Relaxed structures: TiPtTe4

Hydrostatic pressure was applied to TiPtTe4. The atoms and the lattice relaxed at each pressure.

TiPtTe4 (P2/m), at 2 GPa, relaxed in r2SCAN+D3(BJ) (VASP):
{"group": "P2/m", "cell": {"a": 5.841, "b": 3.915, "c": 6.708, "beta": 90.5}, "sites": [["Pt", "1a", 0, 0, 0], ["Te", "2m", 0.2734, 0, 0.6702], ["Te", "2n", 0.2546, 0.5, 0.1612], ["Ti", "1f", 0, 0.5, 0.5]]}

TiPtTe4 (P2/m), at 2 GPa, relaxed in rev-vdW-DF2 (VASP):
{"group": "P2/m", "cell": {"a": 5.845, "b": 3.916, "c": 6.687, "beta": 90.71}, "sites": [["Pt", "1a", 0, 0, 0], ["Te", "2m", 0.2773, 0, 0.6685], ["Te", "2n", 0.2592, 0.5, 0.1629], ["Ti", "1f", 0, 0.5, 0.5]]}

TiPtTe4 (P2/m), at 4 GPa, relaxed in rev-vdW-DF2 (VASP):
{"group": "P2/m", "cell": {"a": 5.765, "b": 3.885, "c": 6.616, "beta": 90.86}, "sites": [["Pt", "1a", 0, 0, 0], ["Te", "2m", 0.2822, 0, 0.6675], ["Te", "2n", 0.2641, 0.5, 0.1636], ["Ti", "1f", 0, 0.5, 0.5]]}

TiPtTe4 (P2/m), at 6 GPa, relaxed in r2SCAN+D3(BJ) (VASP):
{"group": "P2/m", "cell": {"a": 5.654, "b": 3.856, "c": 6.603, "beta": 90.67}, "sites": [["Pt", "1a", 0, 0, 0], ["Te", "2m", 0.2836, 0, 0.6683], ["Te", "2n", 0.264, 0.5, 0.1625], ["Ti", "1f", 0, 0.5, 0.5]]}

TiPtTe4 (P2/m), at 6 GPa, relaxed in rev-vdW-DF2 (VASP):
{"group": "P2/m", "cell": {"a": 5.717, "b": 3.856, "c": 6.539, "beta": 91.07}, "sites": [["Pt", "1a", 0, 0, 0], ["Te", "2m", 0.2859, 0, 0.6668], ["Te", "2n", 0.2679, 0.5, 0.1642], ["Ti", "1f", 0, 0.5, 0.5]]}
